Computed properties of La3CdAl3Ge2 (P-62m)

This crystal was built from La3AgAl3Ge2 (P-62m) by replacing Ag by Cd.

Method
The geometry is from r2SCAN (our DFT code, 500 eV cutoff) under symmetry constraints. Values from PBEsol (our DFT code), the hybrid HISS+SOC (our DFT code) and the machine-learned potential PET-MAD-S 1.6 follow a separate relaxation.

Computing times, on virtual CPUs of a shared AMD EPYC server
Method | k-points | One run
r2SCAN (our DFT code) | 5×5×7 | 37 s on 1 CPU
PBEsol (our DFT code) | 5×5×7 | 25 s on 1 CPU
HSE06 (our DFT code) | 5×5×7 | 44 s on 6 CPUs
HISS+SOC (our DFT code) | 5×5×7 | 2.7 min on 16 CPUs
PET-MAD-S 1.6 | n/a | under 1 s on 1 CPU
One run is the wall time to compute the 9-atom cell from scratch, at fixed geometry with those k-points, plus any analysis of its bands, orbitals and charges, which differs between methods.

HISS+SOC tends to make a metal's bands too wide and its moments too large, so a GGA is often nearer to measurement. HISS is a doubly range-separated hybrid on PBE, with exact exchange only at middle range. The density of states is a broadened average over interpolated bands, and can be 20% or more from the value at the Fermi level itself.

Structure
{"space_group": "P-62m (No. 189)", "abc_angstrom": [7.441, 7.441, 4.48], "angles": [90, 90, 120], "sites": [["Al", "3g", 0, 0.238, 0.5], ["Ge", "2d", 0.3333, 0.6667, 0.5], ["Cd", "1a", 0, 0, 0], ["La", "3f", 0, 0.5867, 0]]}

Stability
At 0 K, r2SCAN finds no imaginary vibration in a supercell of 108 atoms.

Properties
Property | r2SCAN | PBEsol | HISS+SOC | PET-MAD-S 1.6
Formation energy (eV/atom) | −0.602 | −0.574 | n/a | −0.606
Volume per atom (Å³) | 23.86 | 23.04 | 23.69 | 23.90
Bulk modulus (GPa) | n/a | 72 | n/a | 67
Density of states at E_F (states/eV per atom) | 0.33 | 0.37 | 0.26 | n/a
Shear modulus (GPa) | n/a | 32 | n/a | 27
Debye temperature from elasticity (K) | n/a | 270 | n/a | 249
Highest phonon at Γ (cm⁻¹) | n/a | 237 | n/a | 223

It has no band gap in r2SCAN, and the states at the Fermi level are mainly La d and Al p. It has none in HSE06 or HISS+SOC either. LDA in the program GPAW has no result, as it didn't converge within the allowed steps. SCAN in the program GPAW has no result, as it didn't converge within the allowed steps.